Relaxed structures: WMoSe3Te

In WMoSe3Te, every Mo atom was replaced by V, Zr or Re. Each began in the structure of WMoSe3Te, and the atoms and the lattice relaxed within its symmetry.

WVSe3Te (P3m1), spin-polarized, relaxed in rev-vdW-DF2 (VASP):
{"group": "P3m1", "cell": {"a": 3.376, "c": 13.029}, "sites": [["Se", "1a", 0, 0, 0.3876], ["Se", "1c", "2/3", "1/3", 0.6241], ["Se", "1c", "2/3", "1/3", 0.8663], ["Te", "1a", 0, 0, 0.1154], ["V", "1a", 0, 0, 0.7449], ["W", "1c", "2/3", "1/3", 0.2617]]}

WReSe3Te (P3m1), unstable to distortion according to a learned potential, relaxed in rev-vdW-DF2 (VASP):
{"group": "P3m1", "cell": {"a": 3.416, "c": 13.015}, "sites": [["Re", "1a", 0, 0, 0.7456], ["Se", "1a", 0, 0, 0.3863], ["Se", "1c", "2/3", "1/3", 0.6245], ["Se", "1c", "2/3", "1/3", 0.8666], ["Te", "1a", 0, 0, 0.1161], ["W", "1c", "2/3", "1/3", 0.2609]]}
